Relaxed structures: Zn2SSe

The crystal structure of Zn2SSe was changed from P3m1 to R3m or P-4m2. The composition was held, and the atoms and the lattice relaxed within each structure's symmetry.

Zn2SSe (P3m1), relaxed in PBEsol (Quantum ESPRESSO):
{"group": "P3m1", "cell": {"a": 3.88, "c": 19.058}, "sites": [["S", "1a", 0, 0, 0.121], ["S", "1a", 0, 0, 0.628], ["S", "1b", "1/3", "2/3", 0.9608], ["Se", "1b", "1/3", "2/3", 0.2864], ["Se", "1c", "2/3", "1/3", 0.4597], ["Se", "1c", "2/3", "1/3", 0.7933], ["Zn", "1a", 0, 0, 0.5062], ["Zn", "1a", 0, 0, 0.9988], ["Zn", "1b", "1/3", "2/3", 0.1585], ["Zn", "1b", "1/3", "2/3", 0.8394], ["Zn", "1c", "2/3", "1/3", 0.3324], ["Zn", "1c", "2/3", "1/3", 0.6654]]}

Zn2SSe (R3m), relaxed in PBEsol+D3(BJ) (GPAW):
{"group": "R3m", "cell": {"a": 3.845, "c": 18.862}, "sites": [["S", "3a", 0, 0, 0.1256], ["Se", "3a", 0, 0, 0.6242], ["Zn", "3a", 0, 0, 0.004], ["Zn", "3a", 0, 0, 0.4961]]}

Zn2SSe (P-4m2), relaxed in PBEsol+D3(BJ) (GPAW):
{"group": "P-4m2", "cell": {"a": 3.847, "c": 5.436}, "sites": [["S", "1b", 0.5, 0.5, 0], ["Se", "1d", 0, 0, 0.5], ["Zn", "2g", 0, 0.5, 0.2365]]}
